Fe3Ag3Sb2 (P4mm)

This crystal was modelled from Co3Au3Sb2 (P4mm; itself made from Ni3Fe by substitution) by replacing Au by Ag, then replacing Co by Fe.

PBEsol: plane-wave DFT, gave the structure
MACE-MPA-0: machine-learned potential, relaxed for itself
r2SCAN: meta-GGA DFT, at the PBEsol geometry

Computing times, on virtual CPUs of a shared Intel Xeon (Granite Rapids) server
Method | k-points | One run
PBEsol | 9×9×5 | 4.2 min on 2 CPUs
r2SCAN | 9×9×5 | 3.7 min on 2 CPUs
MACE-MPA-0 | n/a | under 1 s on 1 CPU
One run is the wall time to compute the 8-atom cell from scratch, at fixed geometry with those k-points, plus any analysis of its bands, orbitals and charges, which differs between methods.

The density of states is a broadened average over interpolated bands, and can be 20% or more from the value at the Fermi level itself. Bulk Fe3Ag3Sb2 was computed with parallel spins. At its relaxed geometry under PBEsol, the lower of two antiparallel starts ends within 15 meV per magnetic atom, so the true order is left open.

{"space_group": "P4mm (No. 99)", "abc_angstrom": [3.969, 3.969, 8.161], "angles": [90, 90, 90], "sites": [["Fe", "1b", 0.5, 0.5, 0.9444], ["Fe", "2c", 0, 0.5, 0.7641], ["Sb", "1a", 0, 0, 0.9805], ["Sb", "1a", 0, 0, 0.5427], ["Ag", "1b", 0.5, 0.5, 0.5147], ["Ag", "2c", 0, 0.5, 0.2448]]}

Property | Method and value
Formation energy (eV/atom) | PBEsol gives 0.147, MACE-MPA-0 gives 0.137
Spin moment per atom (μB) | PBEsol gives 0.86, r2SCAN gives 0.98
Volume per atom (Å³) | PBEsol gives 16.07, MACE-MPA-0 gives 17.18
Bulk modulus (GPa) | MACE-MPA-0 gives 79
Density of states at E_F (states/eV per atom) | PBEsol gives 0.50, r2SCAN gives 0.44

It has no band gap in PBEsol, and the states at the Fermi level are mainly Fe d.

At 0 K, MACE-MPA-0 finds no imaginary vibration in a supercell of 32 atoms. In PBEsol it is unstable against its elements.